Relaxed structures: AgBiSe2

One point defect at a time was put into AgBiSe2: Bi vacancy; Ag-on-Bi antisite. The perfect cell has 28 atoms. Its lattice was held, and the atoms relaxed.

A neutral Bi vacancy in AgBiSe2 (R-3m), 28-atom cell, relaxed in PBEsol (GPAW):
{"group": "R-3", "cell": {"a": 10.933, "c": 19.256}, "sites": [["Ag", "3b", 0, 0, 0.5], ["Ag", "18f", 0.0472, 0.8111, 0.1632], ["Bi", "18f", 0.0517, 0.8098, 0.6688], ["Se", "6c", 0, 0, 0.2391], ["Se", "18f", 0.0361, 0.7864, 0.9031], ["Se", "18f", 0.0459, 0.8173, 0.4194]]}

A neutral Ag-on-Bi antisite in AgBiSe2 (R-3m), 28-atom cell, relaxed in PBEsol (GPAW):
{"group": "R-3", "cell": {"a": 10.933, "c": 19.256}, "sites": [["Ag", "3a", 0, 0, 0], ["Ag", "3b", 0, 0, 0.5], ["Ag", "18f", 0.0408, 0.8026, 0.1685], ["Bi", "18f", 0.0543, 0.8105, 0.668], ["Se", "6c", 0, 0, 0.2405], ["Se", "18f", 0.0397, 0.8095, 0.9115], ["Se", "18f", 0.0475, 0.812, 0.4224]]}
